W3TaSe4Te4 (Pmm2)

W3TaSe4Te4 was built from W3MoSe4Te4 (Pmm2; itself made from WSe2 by substitution) by replacing Mo by Ta.

Structure relaxed by PBE+D3(BJ) in the program GPAW.

Computing times, on virtual CPUs of a shared server
Method | k-points | One run
PBE+D3(BJ) (GPAW) | 9×2×5 | 2 min on 6 CPUs
r2SCAN (VASP) | 9×2×5 | not given
One run is the wall time to compute the 12-atom cell from scratch, at fixed geometry with those k-points, plus any analysis of its bands, orbitals and charges, which differs between methods.

The density of states is a broadened average over interpolated bands, and can be 20% or more from the value at the Fermi level itself.

Property | PBE+D3(BJ)
Formation energy (eV/atom) | −0.375
Volume per atom (Å³) | 22.44
Density of states within 0.4 eV of E_F (states/eV per atom) | 0.26

It has no band gap in PBE+D3(BJ), and the states at the Fermi level are mainly W d and Ta d.

{"space_group": "Pmm2 (No. 25)", "abc_angstrom": [3.425, 13.227, 5.942], "angles": [90, 90, 90], "sites": [["Se", "2h", 0.5, 0.1303, 0.1564], ["Se", "2g", 0, 0.374, 0.3416], ["Ta", "1a", 0, 0, 0.3015], ["Te", "2h", 0.5, 0.3633, 0.8462], ["Te", "2g", 0, 0.136, 0.6568], ["W", "1d", 0.5, 0.5, 0.1896], ["W", "1c", 0.5, 0, 0.8426], ["W", "1b", 0, 0.5, 0.6644]]}